Relaxed structures: GeSi4

One point defect at a time was put into GeSi4: Si vacancy (site 2 of 4); Si-on-Ge antisite. The perfect cell has 30 atoms. Its lattice was held, and the atoms relaxed.

GeSi4 (Imma), relaxed in r2SCAN (VASP):
{"group": "Imma", "cell": {"a": 3.875, "b": 3.878, "c": 27.38}, "sites": [["Ge", "4e", 0, 0.25, 0.3257], ["Si", "4e", 0, 0.25, 0.1232], ["Si", "4e", 0, 0.25, 0.5247], ["Si", "4e", 0, 0.25, 0.7255], ["Si", "4e", 0, 0.25, 0.9259]]}

A neutral Si vacancy (site 2 of 4) in GeSi4 (Imma), 30-atom cell, relaxed in r2SCAN (VASP):
29
Lattice="-3.8778 3.8751 0 3.8778 7.7502 0 -1.9389 1.9375 -13.6901" pbc="T T T"
Si -1.968 6.759 -12.985
Si -1.909 10.679 -12.985
Si -1.939 2.906 -12.931
Ge 0 6.781 -11.641
Ge -3.867 6.639 -11.502
Ge -0.01 10.799 -11.502
Si -0.009 4.808 -10.235
Si 0.009 8.755 -10.235
Si -1.955 4.854 -8.945
Si -1.939 8.719 -8.877
Si 1.955 8.709 -8.945
Si -1.939 2.906 -7.607
Si -1.955 6.765 -7.564
Si -1.923 10.673 -7.564
Si -0.009 2.909 -6.202
Si 0 6.781 -6.202
Si 0.009 10.654 -6.202
Si -3.878 4.844 -4.835
Si 0 4.843 -4.837
Si 0 8.72 -4.837
Si -1.935 4.843 -3.474
Si -1.939 8.719 -3.477
Si 1.935 8.72 -3.474
Ge -1.934 6.782 -2.06
Ge 1.934 6.781 -2.06
Ge -1.939 2.906 -2.049
Si 0.013 2.891 -0.64
Si 0 6.781 -0.636
Si -0.013 10.672 -0.64

A neutral Si vacancy (site 2 of 4) in GeSi4 (Imma), 30-atom cell, relaxed in PBE (GPAW):
29
Lattice="-3.9105 3.9096 0 3.9105 7.8191 0 -1.9552 1.9548 -13.8095" pbc="T T T"
Si -1.992 6.816 -13.098
Si -1.919 10.777 -13.098
Si -1.955 2.932 -13.039
Ge 0 6.842 -11.737
Ge -3.902 6.642 -11.572
Ge -0.008 10.951 -11.572
Si -0.007 4.838 -10.317
Si 0.007 8.845 -10.317
Si -1.979 4.894 -9.029
Si 1.979 8.79 -9.029
Si -1.955 8.797 -8.947
Si -1.955 2.932 -7.676
Si -1.969 6.822 -7.632
Si -1.941 10.771 -7.632
Si -0.008 2.934 -6.263
Si 0 6.842 -6.262
Si 0.008 10.749 -6.263
Si -3.91 4.887 -4.885
Si 0 4.885 -4.89
Si 0 8.798 -4.89
Si -1.95 4.885 -3.517
Si -1.955 8.797 -3.522
Si 1.95 8.798 -3.517
Ge -1.955 2.932 -2.067
Ge -1.948 6.843 -2.083
Ge 1.948 6.84 -2.083
Si 0.017 2.914 -0.638
Si 0 6.842 -0.631
Si -0.017 10.77 -0.638

A neutral Si-on-Ge antisite in GeSi4 (Imma), 30-atom cell, relaxed in r2SCAN (VASP):
30
Lattice="-3.8778 3.8751 0 3.8778 7.7502 0 -1.9389 1.9375 -13.6901" pbc="T T T"
Si -1.966 2.906 -13
Si -1.939 6.781 -13.021
Si -1.912 10.656 -13
Ge -3.882 6.777 -11.619
Ge 0.004 6.786 -11.619
Si 0 10.657 -11.619
Si -3.878 4.817 -10.238
Si 0 4.844 -10.217
Si 0 8.746 -10.238
Si -1.943 4.839 -8.88
Si -1.935 8.724 -8.88
Si 1.939 8.719 -8.886
Si -1.936 2.903 -7.525
Si -1.939 6.781 -7.529
Si -1.942 10.659 -7.525
Si 0.002 2.908 -6.173
Si -0.002 6.78 -6.173
Si 0 10.657 -6.173
Si -3.876 4.845 -4.817
Si 0 4.844 -4.817
Si -0.002 8.717 -4.817
Si -1.938 4.846 -3.47
Si -1.94 8.717 -3.47
Si 1.939 8.719 -3.47
Ge -1.942 2.909 -2.067
Ge -1.939 6.781 -2.062
Ge 1.942 6.778 -2.067
Si -0.005 2.903 -0.663
Si 0.005 6.785 -0.663
Si 0 10.657 -0.657

A neutral Si-on-Ge antisite in GeSi4 (Imma), 30-atom cell, relaxed in PBE (GPAW):
30
Lattice="-3.9105 3.9096 0 3.9105 7.8191 0 -1.9552 1.9548 -13.8095" pbc="T T T"
Si -1.989 2.933 -13.111
Si -1.955 6.842 -13.138
Si -1.922 10.751 -13.111
Ge -3.916 6.836 -11.715
Ge 0.005 6.847 -11.715
Si 0 10.751 -11.715
Si -3.91 4.854 -10.32
Si 0 4.887 -10.293
Si 0 8.829 -10.32
Si -1.96 4.881 -8.951
Si -1.95 8.803 -8.951
Si 1.955 8.797 -8.959
Si -1.952 2.928 -7.59
Si -1.955 6.842 -7.595
Si -1.959 10.755 -7.59
Si 0.002 2.934 -6.23
Si -0.002 6.84 -6.23
Si 0 10.751 -6.23
Si -3.909 4.889 -4.867
Si 0 4.887 -4.867
Si -0.002 8.794 -4.867
Si -1.954 4.89 -3.512
Si -1.957 8.794 -3.512
Si 1.955 8.797 -3.512
Ge -1.959 2.936 -2.089
Ge -1.955 6.842 -2.083
Ge 1.959 6.838 -2.089
Si -0.007 2.927 -0.664
Si 0.007 6.847 -0.664
Si 0 10.751 -0.655
